Relaxed structures: Ge6SSe3Te2

Hydrostatic pressure was applied to Ge6SSe3Te2. The atoms and the lattice relaxed at each pressure.

Ge6SSe3Te2 (C2/m), unstable to distortion according to a learned potential, relaxed in PBEsol (GPAW):
{"group": "C2/m", "cell": {"a": 17.381, "b": 3.991, "c": 7.97, "beta": 103.42}, "sites": [["Ge", "4i", 0.0035, 0.5, 0.2613], ["Ge", "4i", 0.1613, 0, 0.0954], ["Ge", "4i", 0.1618, 0, 0.5711], ["S", "2c", 0, 0, 0.5], ["Se", "2a", 0, 0, 0], ["Se", "4i", 0.1699, 0.5, 0.3356], ["Te", "4i", 0.1656, 0.5, 0.8336]]}

Ge6SSe3Te2 (C2/m), at 1.5 GPa, relaxed in r2SCAN (VASP):
{"group": "C2/m", "cell": {"a": 17.469, "b": 4.006, "c": 8.007, "beta": 103.6}, "sites": [["Ge", "4i", 0.0025, 0.5, 0.2616], ["Ge", "4i", 0.1612, 0, 0.099], ["Ge", "4i", 0.1629, 0, 0.5754], ["S", "2c", 0, 0, 0.5], ["Se", "2a", 0, 0, 0], ["Se", "4i", 0.1702, 0.5, 0.3343], ["Te", "4i", 0.1653, 0.5, 0.833]]}

Ge6SSe3Te2 (C2/m), at 1.5 GPa, relaxed in PBEsol (GPAW):
{"group": "C2/m", "cell": {"a": 17.253, "b": 3.962, "c": 7.909, "beta": 103.45}, "sites": [["Ge", "4i", 0.0037, 0.5, 0.2613], ["Ge", "4i", 0.1615, 0, 0.0954], ["Ge", "4i", 0.1616, 0, 0.5708], ["S", "2c", 0, 0, 0.5], ["Se", "2a", 0, 0, 0], ["Se", "4i", 0.1702, 0.5, 0.3357], ["Te", "4i", 0.1656, 0.5, 0.8337]]}

Ge6SSe3Te2 (C2/m), at 3 GPa, relaxed in r2SCAN (VASP):
{"group": "C2/m", "cell": {"a": 17.334, "b": 3.978, "c": 7.943, "beta": 103.56}, "sites": [["Ge", "4i", 0.0029, 0.5, 0.2613], ["Ge", "4i", 0.1614, 0, 0.097], ["Ge", "4i", 0.1627, 0, 0.5733], ["S", "2c", 0, 0, 0.5], ["Se", "2a", 0, 0, 0], ["Se", "4i", 0.1702, 0.5, 0.3352], ["Te", "4i", 0.1654, 0.5, 0.8333]]}

Ge6SSe3Te2 (C2/m), at 3 GPa, relaxed in PBEsol (GPAW):
{"group": "C2/m", "cell": {"a": 17.136, "b": 3.935, "c": 7.854, "beta": 103.47}, "sites": [["Ge", "4i", 0.004, 0.5, 0.2614], ["Ge", "4i", 0.1615, 0, 0.5705], ["Ge", "4i", 0.1616, 0, 0.0952], ["S", "2c", 0, 0, 0.5], ["Se", "2a", 0, 0, 0], ["Se", "4i", 0.1705, 0.5, 0.3358], ["Te", "4i", 0.1656, 0.5, 0.8336]]}

Ge6SSe3Te2 (C2/m), at 4.5 GPa, relaxed in r2SCAN (VASP) (doubtful):
{"group": "C2/m", "cell": {"a": 17.212, "b": 3.951, "c": 7.889, "beta": 103.53}, "sites": [["Ge", "4i", 0.0033, 0.5, 0.2611], ["Ge", "4i", 0.1616, 0, 0.0952], ["Ge", "4i", 0.1623, 0, 0.5715], ["S", "2c", 0, 0, 0.5], ["Se", "2a", 0, 0, 0], ["Se", "4i", 0.1703, 0.5, 0.3354], ["Te", "4i", 0.1654, 0.5, 0.833]]}

Ge6SSe3Te2 (C2/m), at 4.5 GPa, relaxed in PBEsol (GPAW):
{"group": "C2/m", "cell": {"a": 17.031, "b": 3.917, "c": 7.79, "beta": 103.52}, "sites": [["Ge", "4i", 0.0043, 0.5, 0.2614], ["Ge", "4i", 0.1612, 0, 0.57], ["Ge", "4i", 0.1617, 0, 0.0951], ["S", "2c", 0, 0, 0.5], ["Se", "2a", 0, 0, 0], ["Se", "4i", 0.1709, 0.5, 0.3361], ["Te", "4i", 0.1656, 0.5, 0.8336]]}
